Relaxed structures: MgZnO2

Biaxial strain was applied to MgZnO2 in the (0001) plane. Positive strain is tensile. The atoms and the rest of the lattice relaxed, so that the only stress is the imposed one.

MgZnO2 (P3m1), -1% biaxial strain in the (0001) plane, relaxed in PBE (VASP):
{"group": "P3m1", "cell": {"a": 3.265, "c": 10.539}, "sites": [["Mg", "1a", 0, 0, 0.2553], ["Mg", "1c", "2/3", "1/3", 0.5035], ["O", "1a", 0, 0, 0.4444], ["O", "1a", 0, 0, 0.9473], ["O", "1c", "2/3", "1/3", 0.1999], ["O", "1c", "2/3", "1/3", 0.693], ["Zn", "1a", 0, 0, 0.7563], ["Zn", "1c", "2/3", "1/3", 0.0094]]}

MgZnO2 (P3m1), -0.5% biaxial strain in the (0001) plane, relaxed in PBE (VASP):
{"group": "P3m1", "cell": {"a": 3.281, "c": 10.488}, "sites": [["Mg", "1a", 0, 0, 0.2547], ["Mg", "1c", "2/3", "1/3", 0.5029], ["O", "1a", 0, 0, 0.4449], ["O", "1a", 0, 0, 0.948], ["O", "1c", "2/3", "1/3", 0.2005], ["O", "1c", "2/3", "1/3", 0.6936], ["Zn", "1a", 0, 0, 0.7557], ["Zn", "1c", "2/3", "1/3", 0.0087]]}

MgZnO2 (P3m1), +0.5% biaxial strain in the (0001) plane, relaxed in PBE (VASP):
{"group": "P3m1", "cell": {"a": 3.314, "c": 10.381}, "sites": [["Mg", "1a", 0, 0, 0.2535], ["Mg", "1c", "2/3", "1/3", 0.5018], ["O", "1a", 0, 0, 0.446], ["O", "1a", 0, 0, 0.9494], ["O", "1c", "2/3", "1/3", 0.2017], ["O", "1c", "2/3", "1/3", 0.695], ["Zn", "1a", 0, 0, 0.7545], ["Zn", "1c", "2/3", "1/3", 0.0074]]}

MgZnO2 (P3m1), +1% biaxial strain in the (0001) plane, relaxed in PBE (VASP):
{"group": "P3m1", "cell": {"a": 3.331, "c": 10.325}, "sites": [["Mg", "1a", 0, 0, 0.2528], ["Mg", "1c", "2/3", "1/3", 0.5012], ["O", "1a", 0, 0, 0.4465], ["O", "1a", 0, 0, 0.9502], ["O", "1c", "2/3", "1/3", 0.2023], ["O", "1c", "2/3", "1/3", 0.6957], ["Zn", "1a", 0, 0, 0.7538], ["Zn", "1c", "2/3", "1/3", 0.0067]]}

MgZnO2 (P3m1), +1% biaxial strain in the (0001) plane, other dimensions held, relaxed in PBE (VASP):
{"group": "P3m1", "cell": {"a": 3.331, "c": 10.436}, "sites": [["Mg", "1a", 0, 0, 0.2535], ["Mg", "1c", "2/3", "1/3", 0.5019], ["O", "1a", 0, 0, 0.4459], ["O", "1a", 0, 0, 0.9494], ["O", "1c", "2/3", "1/3", 0.2014], ["O", "1c", "2/3", "1/3", 0.6951], ["Zn", "1a", 0, 0, 0.7546], ["Zn", "1c", "2/3", "1/3", 0.0074]]}
